Relaxed structures: PbTe

Superlattices of PbTe and SnTe were built with (001) interfaces. Each has n planes of Pb and then n of Sn, and n was varied. Each stands free: its atoms and lattice relaxed, so the two kinds of layer share one in-plane lattice. The two pure crystals are given unstrained, in the same structure.

SnPbTe2 (P4/mmm), 1 + 1 superlattice, relaxed in HSE06 (our DFT code):
{"group": "P4/mmm", "cell": {"a": 4.555, "c": 6.441}, "sites": [["Pb", "1d", 0.5, 0.5, 0.5], ["Sn", "1a", 0, 0, 0], ["Te", "1b", 0, 0, 0.5], ["Te", "1c", 0.5, 0.5, 0]]}

SnPbTe2 (P4/mmm), 1 + 1 superlattice, relaxed in PBEsol (our DFT code):
{"group": "P4/mmm", "cell": {"a": 4.503, "c": 6.37}, "sites": [["Pb", "1d", 0.5, 0.5, 0.5], ["Sn", "1a", 0, 0, 0], ["Te", "1b", 0, 0, 0.5], ["Te", "1c", 0.5, 0.5, 0]]}

SnPbTe2 (P4/mmm), 1 + 1 superlattice, relaxed in r2SCAN (our DFT code):
{"group": "P4/mmm", "cell": {"a": 4.566, "c": 6.456}, "sites": [["Pb", "1d", 0.5, 0.5, 0.5], ["Sn", "1a", 0, 0, 0], ["Te", "1b", 0, 0, 0.5], ["Te", "1c", 0.5, 0.5, 0]]}

SnPbTe2 (P4/mmm), 1 + 1 superlattice, relaxed in LDA (GPAW):
{"group": "P4/mmm", "cell": {"a": 4.453, "c": 6.3}, "sites": [["Pb", "1d", 0.5, 0.5, 0.5], ["Sn", "1a", 0, 0, 0], ["Te", "1b", 0, 0, 0.5], ["Te", "1c", 0.5, 0.5, 0]]}

SnPbTe2 (P4/nmm), 2 + 2 superlattice, relaxed in HSE06 (our DFT code):
{"group": "P4/nmm", "origin": 2, "cell": {"a": 4.551, "c": 12.906}, "sites": [["Pb", "2c", 0.25, 0.25, 0.8756], ["Sn", "2c", 0.25, 0.25, 0.3778], ["Te", "2c", 0.25, 0.25, 0.1285], ["Te", "2c", 0.25, 0.25, 0.6216]]}

SnPbTe2 (P4/nmm), 2 + 2 superlattice, relaxed in PBEsol (our DFT code):
{"group": "P4/nmm", "origin": 2, "cell": {"a": 4.5, "c": 12.764}, "sites": [["Pb", "2c", 0.25, 0.25, 0.8754], ["Sn", "2c", 0.25, 0.25, 0.377], ["Te", "2c", 0.25, 0.25, 0.1289], ["Te", "2c", 0.25, 0.25, 0.622]]}

SnPbTe2 (P4/nmm), 2 + 2 superlattice, relaxed in r2SCAN (our DFT code):
{"group": "P4/nmm", "origin": 2, "cell": {"a": 4.562, "c": 12.935}, "sites": [["Pb", "2c", 0.25, 0.25, 0.8753], ["Sn", "2c", 0.25, 0.25, 0.3775], ["Te", "2c", 0.25, 0.25, 0.1286], ["Te", "2c", 0.25, 0.25, 0.6217]]}

SnPbTe2 (P4/mmm), 3 + 3 superlattice, relaxed in HSE06 (our DFT code):
{"group": "P4/mmm", "cell": {"a": 4.555, "c": 19.323}, "sites": [["Pb", "1a", 0, 0, 0], ["Pb", "2h", 0.5, 0.5, 0.1685], ["Sn", "1d", 0.5, 0.5, 0.5], ["Sn", "2g", 0, 0, 0.3353], ["Te", "1b", 0, 0, 0.5], ["Te", "1c", 0.5, 0.5, 0], ["Te", "2g", 0, 0, 0.1698], ["Te", "2h", 0.5, 0.5, 0.3363]]}

SnPbTe2 (P4/mmm), 3 + 3 superlattice, relaxed in PBEsol (our DFT code):
{"group": "P4/mmm", "cell": {"a": 4.505, "c": 19.113}, "sites": [["Pb", "1a", 0, 0, 0], ["Pb", "2h", 0.5, 0.5, 0.1683], ["Sn", "1d", 0.5, 0.5, 0.5], ["Sn", "2g", 0, 0, 0.3352], ["Te", "1b", 0, 0, 0.5], ["Te", "1c", 0.5, 0.5, 0], ["Te", "2g", 0, 0, 0.1698], ["Te", "2h", 0.5, 0.5, 0.3362]]}

SnPbTe2 (P4/mmm), 3 + 3 superlattice, relaxed in r2SCAN (our DFT code):
{"group": "P4/mmm", "cell": {"a": 4.567, "c": 19.371}, "sites": [["Pb", "1a", 0, 0, 0], ["Pb", "2h", 0.5, 0.5, 0.1685], ["Sn", "1d", 0.5, 0.5, 0.5], ["Sn", "2g", 0, 0, 0.3354], ["Te", "1b", 0, 0, 0.5], ["Te", "1c", 0.5, 0.5, 0], ["Te", "2g", 0, 0, 0.1699], ["Te", "2h", 0.5, 0.5, 0.3364]]}

SnPbTe2 (P4/nmm), 4 + 4 superlattice, relaxed in HSE06 (our DFT code):
{"group": "P4/nmm", "origin": 2, "cell": {"a": 4.551, "c": 25.809}, "sites": [["Pb", "2c", 0.25, 0.25, 0.0641], ["Pb", "2c", 0.25, 0.25, 0.811], ["Sn", "2c", 0.25, 0.25, 0.3156], ["Sn", "2c", 0.25, 0.25, 0.5625], ["Te", "2c", 0.25, 0.25, 0.1908], ["Te", "2c", 0.25, 0.25, 0.4377], ["Te", "2c", 0.25, 0.25, 0.6842], ["Te", "2c", 0.25, 0.25, 0.9372]]}

SnPbTe2 (P4/nmm), 4 + 4 superlattice, relaxed in PBEsol (our DFT code):
{"group": "P4/nmm", "origin": 2, "cell": {"a": 4.501, "c": 25.525}, "sites": [["Pb", "2c", 0.25, 0.25, 0.064], ["Pb", "2c", 0.25, 0.25, 0.811], ["Sn", "2c", 0.25, 0.25, 0.315], ["Sn", "2c", 0.25, 0.25, 0.5619], ["Te", "2c", 0.25, 0.25, 0.1909], ["Te", "2c", 0.25, 0.25, 0.4379], ["Te", "2c", 0.25, 0.25, 0.6844], ["Te", "2c", 0.25, 0.25, 0.9373]]}

SnPbTe2 (P4/nmm), 4 + 4 superlattice, relaxed in r2SCAN (our DFT code):
{"group": "P4/nmm", "origin": 2, "cell": {"a": 4.562, "c": 25.867}, "sites": [["Pb", "2c", 0.25, 0.25, 0.064], ["Pb", "2c", 0.25, 0.25, 0.8108], ["Sn", "2c", 0.25, 0.25, 0.3155], ["Sn", "2c", 0.25, 0.25, 0.5622], ["Te", "2c", 0.25, 0.25, 0.1909], ["Te", "2c", 0.25, 0.25, 0.4378], ["Te", "2c", 0.25, 0.25, 0.6842], ["Te", "2c", 0.25, 0.25, 0.9372]]}

SnTe (Fm-3m), relaxed in HSE06 (our DFT code):
{"group": "Fm-3m", "cell": {"a": 6.36}, "sites": [["Sn", "4a", 0, 0, 0], ["Te", "4b", 0, 0, 0.5]]}
